Relaxed structures: LiO

One point defect at a time was put into LiO: Li vacancy (site 1 of 2); Li vacancy (site 2 of 2). The perfect cell has 36 atoms. Its lattice was held, and the atoms relaxed.

LiO (started in P-62m), relaxed in WC (SIESTA):
{"group": "P31m", "cell": {"a": 5.388, "c": 3.962}, "sites": [["Li", "3c", 0, 0.3092, 0.5], ["Li", "3c", 0, 0.6427, 0], ["O", "1a", 0, 0, 0.1915], ["O", "1a", 0, 0, 0.8088], ["O", "2b", "1/3", "2/3", 0.3071], ["O", "2b", "1/3", "2/3", 0.6928]]}

A neutral Li vacancy (site 1 of 2) in LiO (P-62m), 36-atom cell, relaxed in WC (SIESTA):
35
Lattice="5.3875 0 3.9625 -2.6938 4.6657 3.9625 -2.6938 -4.6657 3.9625" pbc="T T T"
O -0.029 0.05 0.8
O -0.004 0.007 3.206
Li -1.005 1.74 3.814
Li -0.966 -1.685 3.971
Li 1.942 -0.006 3.971
O 0.005 -0.009 4.703
O 0.018 -3.108 5.201
O -2.616 -1.555 5.204
O 2.683 -1.57 5.201
O 2.655 1.489 5.204
O -2.699 1.563 5.178
O -0.004 3.119 5.178
Li -1.639 0.018 5.927
Li 0.804 1.428 5.927
Li -1.872 3.243 5.931
Li -1.823 -3.231 5.951
Li 0.821 -1.423 5.955
Li 3.709 -0.037 5.951
O 0.02 -3.104 6.714
O -2.605 -1.561 6.689
O 2.678 -1.569 6.714
O 2.655 1.476 6.689
O -2.705 1.563 6.695
O -0.001 3.125 6.695
O -0.027 0.046 7.135
Li -3.5 -0.083 7.799
Li 1.822 2.99 7.799
Li -0.974 1.687 7.922
Li -0.879 -1.661 8.031
Li 1.879 -0.069 8.031
Li 1.687 -2.922 8.073
O -0.021 0.037 8.631
Li -1.623 0.008 9.91
Li 0.805 1.409 9.91
O -0.021 0.037 11.191

A neutral Li vacancy (site 2 of 2) in LiO (P-62m), 36-atom cell, relaxed in PBEsol (VASP):
35
Lattice="5.325 0 3.9347 -2.6625 4.6116 3.9347 -2.6625 -4.6116 3.9347" pbc="T T T"
O 0.048 -0.084 0.723
O -0.01 0.016 3.18
Li -0.985 -1.631 3.93
Li 1.905 0.037 3.93
Li -0.961 1.664 3.929
O -0.004 0.006 4.67
O -0.042 -3.076 5.107
O 2.685 -1.501 5.107
O -2.627 -1.478 5.193
O -2.663 1.533 5.16
O 2.593 1.536 5.193
O 0.004 3.073 5.16
Li -1.925 -3.183 5.786
Li 3.719 0.076 5.786
Li -1.62 0.014 5.913
Li 0.798 1.41 5.913
Li -1.844 3.194 5.904
Li 0.869 -1.504 6.009
O -0.086 -3.087 6.599
O 2.716 -1.469 6.599
O -2.637 -1.509 6.688
O -2.665 1.542 6.657
O 2.625 1.529 6.688
O -0.003 3.079 6.657
O 0.003 -0.006 7.132
Li -0.944 -1.677 7.873
Li -3.4 -0.023 7.874
Li 1.924 -0.021 7.873
Li -0.96 1.663 7.884
Li 1.72 2.933 7.874
O -0.006 0.01 8.623
Li 0.86 -1.489 9.751
Li -1.613 0.053 9.942
Li 0.76 1.423 9.942
O 0.054 -0.093 11.06

A neutral Li vacancy (site 2 of 2) in LiO (P-62m), 36-atom cell, relaxed in WC (SIESTA):
35
Lattice="5.3875 0 3.9625 -2.6938 4.6657 3.9625 -2.6938 -4.6657 3.9625" pbc="T T T"
O 0.053 -0.091 0.727
O -0.013 0.022 3.2
Li -0.987 -1.645 3.957
Li 1.918 0.032 3.957
Li -0.975 1.689 3.958
O -0.003 0.006 4.703
O -0.048 -3.112 5.14
O 2.719 -1.515 5.14
O -2.656 -1.492 5.229
O -2.693 1.551 5.197
O 2.62 1.554 5.229
O 0.004 3.108 5.197
Li -1.954 -3.218 5.817
Li 3.764 0.083 5.817
Li -1.865 3.231 5.946
Li -1.635 0.016 5.956
Li 0.804 1.424 5.956
Li 0.883 -1.529 6.062
O -0.093 -3.125 6.645
O 2.752 -1.482 6.645
O -2.665 -1.523 6.736
O 2.651 1.547 6.736
O -2.696 1.561 6.706
O -0.004 3.115 6.706
O 0.003 -0.006 7.183
Li -0.965 -1.695 7.931
Li -3.429 -0.027 7.928
Li 1.951 -0.012 7.931
Li -0.972 1.684 7.941
Li 1.738 2.956 7.928
O -0.007 0.013 8.686
Li 0.874 -1.514 9.811
Li -1.631 0.057 10.02
Li 0.767 1.441 10.02
O 0.06 -0.105 11.138
